Computed properties of NiAgCu4 (R-3m)

NiAgCu4 was built from CoAgCu4 (R-3m; itself made from NiSi2 by substitution) by replacing Co by Ni.

Method
VASP relaxed the cell in PBEsol, with PBE PAW potentials (Ni, Cu, Ag), a 500 eV cutoff, Gaussian smearing of 0.1 eV. A copy was also relaxed with the machine-learned potential MACE-MPA-0.

Computing times, on virtual CPUs of a shared server
Method | k-points | One run
PBEsol (VASP) | 11×11×11 | 63 s on 4 CPUs
r2SCAN (VASP) | 11×11×11 | 3.5 min on 8 CPUs
MACE-MPA-0 | n/a | 1.2 s on 1 CPU
One run is the wall time to compute the 6-atom cell from scratch, at fixed geometry with those k-points, plus any analysis of its bands, orbitals and charges, which differs between methods.

A machine-learned potential finds that this structure, once disturbed, distorts and gains at least 397 meV per atom. The density of states is a broadened average over interpolated bands, and can be 20% or more from the value at the Fermi level itself. The properties listed below are for a state with no moment on Ni.

Properties
Method | Formation energy (eV/atom) | Volume per atom (Å³) | Density of states at E_F (states/eV per atom)
PBEsol | 0.515 | 14.48 | 0.47
MACE-MPA-0 | 0.452 | 15.55 | n/a

It has no band gap in PBEsol, and the states at the Fermi level are mainly Ni d and Cu d. The force field EAM has no result, as its cell changes shape by over a third as it relaxes.

Stability
At 0 K, MACE-MPA-0 finds it unstable against strain. In PBEsol it is unstable against its elements.

Structure
data_NiAgCu4
_symmetry_space_group_name_H-M 'R-3m'
_symmetry_Int_Tables_number 166
_cell_length_a 3.71
_cell_length_b 3.71
_cell_length_c 21.867
_cell_angle_alpha 90
_cell_angle_beta 90
_cell_angle_gamma 120
loop_
_atom_site_label
_atom_site_fract_x
_atom_site_fract_y
_atom_site_fract_z
Ni1 0 0 0.5
Cu1 0 0 0.3945
Cu2 0 0 0.1235
Ag1 0 0 0